Relaxed structures: Au2CuSn3

Biaxial strain was applied to Au2CuSn3 in the (001) plane. Positive strain is tensile. Indices refer to the conventional cell of the ordered crystal (C2/m). On the hexagonal axes of the simpler crystal in which Cu and Au aren't told apart, (001) is of the type {10-11}. The atoms and the rest of the lattice relaxed, so that the only stress is the imposed one.

Au2CuSn3 (C2/m), +0.5% biaxial strain in the (001) plane, relaxed in PBE (GPAW):
{"group": "C2/m", "cell": {"a": 13.313, "b": 4.379, "c": 9.226, "beta": 91.44}, "sites": [["Au", "2b", 0, 0.5, 0], ["Au", "2c", 0, 0, 0.5], ["Au", "4i", 0.177, 0, 0.3305], ["Cu", "4i", 0.1638, 0.5, 0.837], ["Sn", "4i", 0.0297, 0.5, 0.3032], ["Sn", "4i", 0.145, 0, 0.0178], ["Sn", "4i", 0.1883, 0, 0.6522]]}

Au2CuSn3 (C2/m), +1% biaxial strain in the (001) plane, relaxed in PBE (GPAW):
{"group": "C2/m", "cell": {"a": 13.379, "b": 4.401, "c": 9.18, "beta": 91.49}, "sites": [["Au", "2b", 0, 0.5, 0], ["Au", "2c", 0, 0, 0.5], ["Au", "4i", 0.1774, 0, 0.3309], ["Cu", "4i", 0.1638, 0.5, 0.8372], ["Sn", "4i", 0.0303, 0.5, 0.3041], ["Sn", "4i", 0.1444, 0, 0.0176], ["Sn", "4i", 0.1885, 0, 0.6526]]}

Au2CuSn3 (C2/m), +1.5% biaxial strain in the (001) plane, relaxed in PBE (GPAW):
{"group": "C2/m", "cell": {"a": 13.445, "b": 4.422, "c": 9.139, "beta": 91.52}, "sites": [["Au", "2b", 0, 0.5, 0], ["Au", "2c", 0, 0, 0.5], ["Au", "4i", 0.1778, 0, 0.331], ["Cu", "4i", 0.1637, 0.5, 0.8375], ["Sn", "4i", 0.0311, 0.5, 0.3049], ["Sn", "4i", 0.1437, 0, 0.0174], ["Sn", "4i", 0.1887, 0, 0.6528]]}

Au2CuSn3 (C2/m), +1.5% biaxial strain in the (001) plane, other dimensions held, relaxed in PBE (GPAW):
{"group": "C2/m", "cell": {"a": 13.445, "b": 4.422, "c": 9.277, "beta": 91.42}, "sites": [["Au", "2b", 0, 0.5, 0], ["Au", "2c", 0, 0, 0.5], ["Au", "4i", 0.1772, 0, 0.33], ["Cu", "4i", 0.1638, 0.5, 0.8371], ["Sn", "4i", 0.0299, 0.5, 0.3036], ["Sn", "4i", 0.1444, 0, 0.0177], ["Sn", "4i", 0.1886, 0, 0.6517]]}
